Crystal record: Mo3Mn3B8 (Pmm2)

The starting structure is Materials Project mp-1221919.

Method
VASP relaxed the atoms and the lattice in PBE, with PBE PAW potentials (B, Mn_pv, Mo_pv), a 520 eV cutoff, Gaussian smearing of 0.1 eV and 9×9×2 k-points along the computed cell's own vectors. The spins are collinear and spin–orbit coupling is left out, so no moment has an orbital part. An atom's moment is the part within a sphere round it, so the atoms' moments needn't add up to the cell's. In a test, such moments on V to Ni lay typically 0.2 to 0.4 μB from measured ordered moments. In a test, a search of spin orders like the one below ended with antiparallel spins for three in four known antiferromagnets, and with parallel ones for seven in eight ferromagnets.

Computing times, on virtual CPUs of a shared server
Method | k-points | Work | Runs | Total CPU time
PBE (VASP) | 9×9×2 | 1 cell of 14 atoms, relaxed | 7 | 6.1 h
A total includes any relaxation, mostly from another method's geometry, and further runs for band edges, spin states, other properties or references, whose cells and meshes can differ.

The PBE formation energy is against the pure elements, each relaxed by the same method, and has no fitted corrections. In a test on known compounds, such values lay typically 0.05 eV per atom from measured enthalpies, and over 0.18 in one case of ten. It doesn't show whether the crystal is stable against other compounds.

Structure
The crystal is orthorhombic, Pmm2 (No. 25), with a = 3.030 Å, b = 3.102 Å, c = 13.161 Å. These and the sites are of the conventional cell, and the computed one has 14 atoms.

Element | Site | Position | Spin moment in PBE (μB)
B | 1c | 1/2, 0, 0.4243 | −0.02
B | 1b | 0, 1/2, 0.9386 | −0.01
B | 1b | 0, 1/2, 0.0783 | −0.02
B | 1c | 1/2, 0, 0.5644 | −0.02
B | 1a | 0, 0, 0.3508 | −0.06
B | 1d | 1/2, 1/2, 0.8628 | 0.00
B | 1d | 1/2, 1/2, 0.1515 | −0.06
B | 1a | 0, 0, 0.6368 | −0.04
Mn | 1a | 0, 0, 0.1890 | 1.82
Mn | 1d | 1/2, 1/2, 0.6767 | 1.97
Mn | 1d | 1/2, 1/2, 0.3136 | 1.80
Mo | 1a | 0, 0, 0.8116 | 0.06
Mo | 1c | 1/2, 0, 0.0072 | −0.01
Mo | 1b | 0, 1/2, 0.4945 | −0.05

Results
Net spin moment of the 14-atom cell: PBE gives 5.41 μB
Formation energy: PBE gives −0.451 eV/atom
Volume: PBE gives 8.84 Å³ per atom

In PBE the state given has parallel spins, and no gap or one of under 0.1 eV. Its spins started with sizes of 4 μB on Mn. The crystal was first relaxed from a start with parallel spins, and two other patterns of signs were then tried at that geometry. The first state is the one given. The nearest other had antiparallel spins that cancel, and lay within 1 meV per atom of Mn of it, above or below. So small a difference leaves the true order open. The relaxation kept the symmetry of the atoms and their starting spins. Any distortions of under 0.02 Å were then averaged out.